Relaxed structures: LiCdPSe4

One point defect at a time was put into LiCdPSe4: Cd-on-Li antisite; P vacancy. The perfect cell has 35 atoms. Its lattice was held, and the atoms relaxed.

LiCdPSe4 (I-4), relaxed in r2SCAN:
{"group": "I-4", "cell": {"a": 6.274, "c": 9.678}, "sites": [["Cd", "2b", 0, 0, 0.5], ["Li", "2a", 0, 0, 0], ["P", "2c", 0, 0.5, 0.25], ["Se", "8g", 0.2105, 0.7243, 0.138]]}

A neutral Cd-on-Li antisite in LiCdPSe4 (I-4), 35-atom cell, relaxed in r2SCAN:
{"group": "I-4", "cell": {"a": 14.028, "c": 9.678}, "sites": [["Cd", "2a", 0, 0, 0], ["Cd", "2b", 0, 0, 0.5], ["Cd", "8g", 0.0999, 0.6983, 0.0047], ["Li", "8g", 0.0996, 0.7003, 0.4991], ["P", "2d", 0, 0.5, 0.75], ["P", "8g", 0.0998, 0.2004, 0.2532], ["Se", "8g", 0.0345, 0.8403, 0.361], ["Se", "8g", 0.0396, 0.3678, 0.638], ["Se", "8g", 0.0615, 0.8528, 0.8506], ["Se", "8g", 0.0616, 0.3325, 0.1386], ["Se", "8g", 0.2344, 0.2394, 0.3633]]}

A neutral Cd-on-Li antisite in LiCdPSe4 (I-4), 35-atom cell, relaxed in PBEsol:
{"group": "I-4", "cell": {"a": 13.809, "c": 9.631}, "sites": [["Cd", "2a", 0, 0, 0], ["Cd", "2b", 0, 0, 0.5], ["Cd", "8g", 0.1005, 0.6991, 0.0038], ["Li", "8g", 0.0996, 0.7002, 0.4989], ["P", "2d", 0, 0.5, 0.75], ["P", "8g", 0.0994, 0.2004, 0.2531], ["Se", "8g", 0.0383, 0.8416, 0.3583], ["Se", "8g", 0.041, 0.3643, 0.6407], ["Se", "8g", 0.0581, 0.8518, 0.8473], ["Se", "8g", 0.0598, 0.3358, 0.1411], ["Se", "8g", 0.238, 0.2404, 0.3596]]}

A neutral P vacancy in LiCdPSe4 (I-4), 35-atom cell, spin-polarized, relaxed in r2SCAN:
34
Lattice="0 0 9.678 -9.4104 3.1368 4.839 -3.1368 -9.4104 -4.839" pbc="T T T"
Se -4.983 -4.588 -1.282
Li -6.175 -6.362 0.124
Cd -3.151 -3.172 0.092
Li -0.065 0 0.269
Se -4.361 -7.697 1.341
Se -4.74 -1.301 1.255
Se -7.568 -6.411 2.299
Se -7.981 -4.11 2.333
P -2.943 -6.353 2.398
Se -11.187 -5.945 2.432
P -3.376 0.012 2.388
Se -4.214 -4.879 3.445
Se -2.074 -1.416 3.462
Se -4.594 1.461 3.55
Se -8.21 -1.152 3.73
Li -9.318 -3.375 4.485
Cd -6.226 -6.203 4.607
Cd -0.073 -0.076 4.621
Li -3.171 -3.137 4.949
Cd -6.326 0.133 5.045
Se -11.005 -1.994 5.981
Se -5.121 -8.081 6.105
Se -7.694 -4.597 6.157
Se -4.971 -1.88 6.194
P -6.344 -3.241 7.28
Se -7.055 1.348 7.333
Se -7.729 -1.884 8.332
Se -1.434 -1.602 8.427
Se -11.132 -4.61 8.47
Li -6.532 -0.014 9.601
Cd -9.384 -3.25 9.936
Se -10.809 -1.241 11.076
Se -8.081 1.429 11.057
P -9.498 0.155 12.182

A neutral P vacancy in LiCdPSe4 (I-4), 35-atom cell, spin-polarized, relaxed in PBEsol:
34
Lattice="0 0 9.6308 -9.2635 3.0878 4.8154 -3.0878 -9.2635 -4.8154" pbc="T T T"
Li -6.047 -6.257 0.062
Cd -3.085 -3.13 0.094
Se -4.733 -1.416 1.349
Se -4.375 -7.634 1.43
Se -7.444 -6.314 2.22
Se -7.744 -3.985 2.23
P -2.902 -6.276 2.401
P -3.344 -0.031 2.373
Se -10.937 -5.657 2.596
Se -4.156 -4.762 3.417
Se -1.961 -1.433 3.398
Se -4.557 1.46 3.499
Se -8.126 -1.194 3.812
Li -9.355 -3.509 4.239
Cd -6.145 -6.095 4.546
Cd -0.085 -0.069 4.675
Li -3.087 -3.071 4.934
Cd -6.258 0.174 5.046
Li -9.226 3.038 5.24
Se -10.81 -2.02 5.901
Se -5.073 -7.999 6
Se -7.607 -4.493 6.059
Se -4.834 -1.759 6.176
P -6.243 -3.145 7.186
Se -7.002 1.393 7.352
Se -7.645 -1.745 8.19
Se -4.871 -4.509 8.276
Se -10.914 -4.575 8.44
Se -1.407 -1.523 8.432
Li -6.365 -0.039 9.565
Cd -9.214 -3.126 9.839
Se -7.93 1.375 11.034
Se -10.7 -1.287 11.11
P -9.363 0.13 12.176
